Crystal record: Ag2PdAuSn2 (P4/nmm)

Ag2PdAuSn2 was built from CuAuSn (I4/mmm) by making a 2 + 2 superlattice of Au and Pd (001) planes, then replacing Cu by Ag.

How was it computed?
r2SCAN: meta-GGA DFT (our DFT code), gave the structure
PBEsol: plane-wave DFT (our DFT code), relaxed for itself
PET-OMat-S: machine-learned potential, relaxed for itself

Computing times, on virtual CPUs of a shared AMD EPYC server
Method | k-points | One run
r2SCAN (our DFT code) | 8×8×3 | 90 s on 1 CPU
r2SCAN (GPAW) | 8×8×3 | not given
PBEsol (our DFT code) | 8×8×3 | 66 s on 1 CPU
rMS-RPBEl (VASP) | 8×8×3 | not given
r2SCAN (our DFT code, second run) | 8×8×3 | 53 s on 1 CPU
HSE06 (our DFT code) | 8×8×3 | 69 s on 12 CPUs
HSEsol (our DFT code) | 8×8×3 | 90 s on 12 CPUs
PET-OMat-S | n/a | under 1 s on 1 CPU
One run is the wall time to compute the 12-atom cell from scratch, at fixed geometry with those k-points, plus any analysis of its bands, orbitals and charges, which differs between methods.

A machine-learned potential finds that this structure, once disturbed, distorts and gains at least 6 meV per atom. The density of states is a broadened average over interpolated bands, and can be 20% or more from the value at the Fermi level itself.

What does the calculation predict?
Formation energy (eV/atom): r2SCAN gives −0.145, PBEsol gives −0.204, PET-OMat-S gives −0.183
Volume per atom (Å³): r2SCAN gives 19.44, PBEsol gives 18.92, PET-OMat-S gives 20.11
Bulk modulus (GPa): PBEsol gives 110, PET-OMat-S gives 81
Density of states within 0.4 eV of E_F (states/eV per atom): r2SCAN gives 0.31, PBEsol gives 0.33

It has no band gap in r2SCAN. It has none in HSE06 or HSEsol either.

What is known of its stability?
At 0 K, PBEsol finds no imaginary vibration at the zone centre, though PET-OMat-S finds it unstable, with imaginary vibration in a supercell of 48 atoms (down to 32i cm⁻¹).

Where are the atoms?
{"space_group": "P4/nmm (No. 129, origin choice 1)", "abc_angstrom": [4.03, 4.03, 14.36], "angles": [90, 90, 90], "sites": [["Ag", "4f", 0, 0, 0.2548], ["Sn", "2c", 0.5, 0, 0.4213], ["Sn", "2c", 0.5, 0, 0.0811], ["Pd", "2c", 0, 0.5, 0.3924], ["Au", "2c", 0, 0.5, 0.1111]]}